Crystal record: CrPd5Au6 (Immm)

The starting structure is a calculated one from the Alexandria database (agm006105709).

Method
Our DFT code relaxed the cell in r2SCAN, with our DFT code's soft PAW datasets, plane waves to 500 eV, Gaussian smearing of 0.1 eV. A copy was also relaxed with PBEsol (our DFT code) and the machine-learned potential PET-OMat-S.

Computing times, on virtual CPUs of a shared AMD EPYC server
Method | k-points | One run
r2SCAN (our DFT code) | 9×9×9 | 2.5 min on 4 CPUs
r2SCAN (VASP) | 9×9×9 | not given
PBEsol (our DFT code) | 9×9×9 | 93 s on 6 CPUs
PET-OMat-S | n/a | under 1 s on 1 CPU
PBEsol+DMFT (w2dynamics) | 10×10×10 | not given
One run is the wall time to compute the 12-atom cell from scratch, at fixed geometry with those k-points, plus any analysis of its bands, orbitals and charges, which differs between methods. DMFT's k-points and times are for primitive cells, which can have fewer atoms, and one run covers its bands and all the iterations of its loop.

r2SCAN tends to overstate a metal's moments. Bulk CrPd5Au6 was computed with parallel spins. At its relaxed geometry under PBEsol, the lower of two antiparallel starts ends about 65 meV per magnetic atom lower, so the moment, gap and stability given are not the ground state's.

Structure
The crystal is orthorhombic (Immm). Its primitive cell in fractional coordinates:
a, b, c = 4.035, 7.507, 7.507 Å; α, β, γ = 73.04°, 74.41°, 105.59°
Cr 0 0 0
Pd 0.5 0.5 0.5
Pd 0 0.3314 0.3314
Pd 0 0.6686 0.6686
Pd 0.5 0.1608 0.1608
Pd 0.5 0.8392 0.8392
Au 0.2472 0.7472 0.2528
Au 0.7528 0.2528 0.7472
Au 0.2512 0.418 0.9156
Au 0.7488 0.582 0.0844
Au 0.7488 0.9156 0.418
Au 0.2512 0.0844 0.582

Stability
At 0 K, PBEsol finds no imaginary vibration at the zone centre.

Properties
Property | Method and value
Formation energy (eV/atom) | r2SCAN gives −0.126, PBEsol gives −0.061, PET-OMat-S gives −0.088
Spin moment per atom (μB) | r2SCAN gives 0.35, PBEsol gives 0.33
Volume per atom (Å³) | r2SCAN gives 16.17, PBEsol gives 15.67, PET-OMat-S gives 16.52
Bulk modulus (GPa) | PBEsol gives 183, PET-OMat-S gives 120

It has no band gap in r2SCAN, and the states at the Fermi level are mainly Pd d and Cr d. Dynamical mean-field theory (PBEsol+DMFT in w2dynamics; U = 4.5 eV and J = 0.7 eV on Cr d; U = 5.1 eV and J = 0.7 eV on Pd d) describes the paramagnet at 600 K. Such results depend on U and J. The paramagnet is a metal whose carriers scatter off the localised d electrons of Cr, so no mass enhancement is given. It has unscreened d moments of up to 4.5 μB.